CdNi2Zn7O10 (P3m1)

The starting structure is that of MgZn4O5 (P3m1), with Mg replaced by Ni, and the Zn on one of its sites replaced by Cd.

VASP relaxed the atoms and the lattice in PBE+U, with PBE PAW potentials (O, Ni_pv, Zn, Cd), a 520 eV cutoff, Gaussian smearing of 0.05 eV, U = 6.2 eV on Ni d and 8×8×1 k-points along the computed cell's own vectors. r2SCAN was run once at that geometry, with no U, from the same starting spins. The spins are collinear and spin–orbit coupling is left out, so no moment has an orbital part. An atom's moment is the part within a sphere round it, so the atoms' moments needn't add up to the cell's. In a test, such moments on V to Ni lay typically 0.2 to 0.4 μB from measured ordered moments. In a test, a search of spin orders like the one below ended with antiparallel spins for three in four known antiferromagnets, and with parallel ones for seven in eight ferromagnets.

Computing times, on virtual CPUs of a shared Intel Xeon server
Method | k-points | Work | Runs | Total CPU time
PBE+U (VASP) | 8×8×1 | 1 cell of 20 atoms, relaxed | 7 | 10 h
r2SCAN (VASP) | 8×8×1 | 1 cell of 20 atoms, fixed geometry | 1 | 59 min
A total includes any relaxation, mostly from another method's geometry, and further runs for band edges, spin states, other properties or references, whose cells and meshes can differ.

In a metal, r2SCAN tends to overstate moments. The PBE+U formation energy is against the pure elements, each relaxed by the same method but with no U on Ni. It includes the fitted corrections of Wang et al. (2021) that the Materials Project uses: −0.687 eV for each O and −2.541 eV for each Ni. In a test on known compounds, such values lay typically 0.05 eV per atom from measured enthalpies, and over 0.18 in one case of ten. It doesn't show whether the crystal is stable against other compounds.

Net spin moment of the 20-atom cell: PBE+U gives 0.10 μB, r2SCAN gives 0.06 μB
Formation energy: PBE+U gives −1.486 eV/atom
Volume: PBE+U gives 12.65 Å³ per atom

In PBE+U the state given has antiparallel spins that don't cancel, and no gap or one of under 0.1 eV. Its spins started with sizes of 3 μB on Ni. The crystal was first relaxed from a start with parallel spins, and one other pattern of signs was then tried at that geometry. That lay 1 meV per atom of Ni below the first state, so it was relaxed in its turn and is the one given. The first had parallel spins, with a net moment of 4.03 μB for this cell. So small a difference leaves the true order open. The relaxation kept the symmetry of the atoms and their starting spins. Any distortions of under 0.02 Å were then averaged out.

The crystal is trigonal (P3m1). Its 20-atom cell in JSON:
{"lattice_angstrom": [[3.3059, 0.0, 0.0], [-1.6529, 2.863, 0.0], [0.0, 0.0, 26.7295]], "species": ["O", "O", "O", "O", "O", "O", "O", "O", "O", "O", "Ni", "Ni", "Zn", "Zn", "Zn", "Zn", "Zn", "Zn", "Zn", "Cd"], "fractional": [[0.0, 0.0, 0.9033], [0.0, 0.0, 0.7061], [0.0, 0.0, 0.5098], [0.0, 0.0, 0.2887], [0.0, 0.0, 0.096], [0.3333, 0.6667, 0.8047], [0.3333, 0.6667, 0.6074], [0.3333, 0.6667, 0.3872], [0.3333, 0.6667, 0.1937], [0.3333, 0.6667, 0.0019], [0.3333, 0.6667, 0.2689], [0.3333, 0.6667, 0.0758], [0.0, 0.0, 0.9785], [0.0, 0.0, 0.7812], [0.0, 0.0, 0.584], [0.0, 0.0, 0.3643], [0.0, 0.0, 0.1723], [0.3333, 0.6667, 0.8798], [0.3333, 0.6667, 0.6826], [0.3333, 0.6667, 0.4718]]}

Spin moments in μB, in the same order of atoms:
PBE+U: 0.00 0.00 0.00 −0.21 0.23 0.00 0.00 0.00 −0.02 0.04 −1.66 1.72 0.00 0.00 0.00 0.00 0.00 0.00 0.00 0.00
r2SCAN: 0.01 0.00 0.00 −0.22 0.24 0.00 0.00 0.00 −0.06 0.08 −1.60 1.64 0.00 0.00 0.00 0.00 0.00 0.00 0.00 0.00